Relaxed structures: CdGa4As4S

In CdGa4As4S, every Ga atom was replaced by Al or In. Each began in the structure of CdGa4As4S, and the atoms and the lattice relaxed within its symmetry.

CdIn4As4S (R3m), held on the lattice of CdGa4As4S, relaxed in r2SCAN (VASP):
{"group": "R3m", "cell": {"a": 4.021, "c": 49.763}, "sites": [["As", "3a", 0, 0, 0.0486], ["As", "3a", 0, 0, 0.2512], ["As", "3a", 0, 0, 0.4495], ["As", "3a", 0, 0, 0.8503], ["Cd", "3a", 0, 0, 0.9992], ["In", "3a", 0, 0, 0.201], ["In", "3a", 0, 0, 0.3993], ["In", "3a", 0, 0, 0.6015], ["In", "3a", 0, 0, 0.8001], ["S", "3a", 0, 0, 0.6494]]}

CdIn4As4S (R3m), held on the lattice of CdGa4As4S, relaxed in PBEsol (VASP):
{"group": "R3m", "cell": {"a": 4.014, "c": 49.56}, "sites": [["As", "3a", 0, 0, 0.0483], ["As", "3a", 0, 0, 0.2514], ["As", "3a", 0, 0, 0.4494], ["As", "3a", 0, 0, 0.8503], ["Cd", "3a", 0, 0, 0.9988], ["In", "3a", 0, 0, 0.2011], ["In", "3a", 0, 0, 0.3991], ["In", "3a", 0, 0, 0.6018], ["In", "3a", 0, 0, 0.8], ["S", "3a", 0, 0, 0.6499]]}
